Relaxed structures: TiWO5

In TiWO5 at 5 GPa, every Ti atom was replaced by Sn or Hf. Each began in the structure of TiWO5, and the atoms and the lattice relaxed at 5 GPa within its symmetry.

SnWO5 (Pm), at 5 GPa, relaxed in r2SCAN (VASP):
{"group": "Pm", "cell": {"a": 6.299, "b": 3.743, "c": 7.357, "beta": 91.32}, "sites": [["O", "1a", 0.1122, 0, 0.5163], ["O", "1a", 0.3073, 0, 0.8471], ["O", "1a", 0.3099, 0, 0.1976], ["O", "1a", 0.6644, 0, 0.2753], ["O", "1a", 0.7279, 0, 0.6442], ["O", "1a", 0.8414, 0, 0.9804], ["O", "1b", 0.0188, 0.5, 0.7736], ["O", "1b", 0.0255, 0.5, 0.2314], ["O", "1b", 0.4403, 0.5, 0.54], ["O", "1b", 0.5523, 0.5, 0.9988], ["Sn", "1a", 0.4472, 0, 0.4765], ["Sn", "1a", 0.9798, 0, 0.2483], ["W", "1a", 0.5155, 0, 0.0237], ["W", "1a", 0.9833, 0, 0.7468]]}

SnWO5 (Pm), at 5 GPa, relaxed in PBEsol (GPAW):
{"group": "Pm", "cell": {"a": 6.298, "b": 3.72, "c": 7.337, "beta": 91.32}, "sites": [["O", "1a", 0.1111, 0, 0.516], ["O", "1a", 0.3058, 0, 0.8476], ["O", "1a", 0.3107, 0, 0.1977], ["O", "1a", 0.6637, 0, 0.2759], ["O", "1a", 0.7291, 0, 0.6424], ["O", "1a", 0.8386, 0, 0.98], ["O", "1b", 0.0195, 0.5, 0.7747], ["O", "1b", 0.0351, 0.5, 0.2246], ["O", "1b", 0.4425, 0.5, 0.5477], ["O", "1b", 0.5524, 0.5, 0.9977], ["Sn", "1a", 0.445, 0, 0.4764], ["Sn", "1a", 0.9779, 0, 0.2486], ["W", "1a", 0.5134, 0, 0.0231], ["W", "1a", 0.9812, 0, 0.7476]]}

HfWO5 (Pm), at 5 GPa, relaxed in r2SCAN (VASP):
{"group": "Pm", "cell": {"a": 6.356, "b": 3.746, "c": 7.312, "beta": 91.38}, "sites": [["Hf", "1a", 0.4478, 0, 0.4825], ["Hf", "1a", 0.9819, 0, 0.242], ["O", "1a", 0.1068, 0, 0.5121], ["O", "1a", 0.3109, 0, 0.8518], ["O", "1a", 0.3166, 0, 0.2103], ["O", "1a", 0.6726, 0, 0.2848], ["O", "1a", 0.7312, 0, 0.639], ["O", "1a", 0.8306, 0, 0.9745], ["O", "1b", 0.0202, 0.5, 0.7714], ["O", "1b", 0.0293, 0.5, 0.1884], ["O", "1b", 0.4326, 0.5, 0.5537], ["O", "1b", 0.5488, 0.5, 0.0133], ["W", "1a", 0.5151, 0, 0.0313], ["W", "1a", 0.9817, 0, 0.7449]]}

HfWO5 (Pm), at 5 GPa, relaxed in PBEsol (GPAW):
{"group": "Pm", "cell": {"a": 6.366, "b": 3.735, "c": 7.3, "beta": 91.46}, "sites": [["Hf", "1a", 0.4467, 0, 0.4841], ["Hf", "1a", 0.9823, 0, 0.2393], ["O", "1a", 0.1064, 0, 0.5119], ["O", "1a", 0.3095, 0, 0.8543], ["O", "1a", 0.3179, 0, 0.2116], ["O", "1a", 0.6728, 0, 0.2855], ["O", "1a", 0.7341, 0, 0.6367], ["O", "1a", 0.8262, 0, 0.9724], ["O", "1b", 0.0204, 0.5, 0.7713], ["O", "1b", 0.0339, 0.5, 0.1784], ["O", "1b", 0.433, 0.5, 0.563], ["O", "1b", 0.5475, 0.5, 0.0149], ["W", "1a", 0.514, 0, 0.0319], ["W", "1a", 0.981, 0, 0.7448]]}
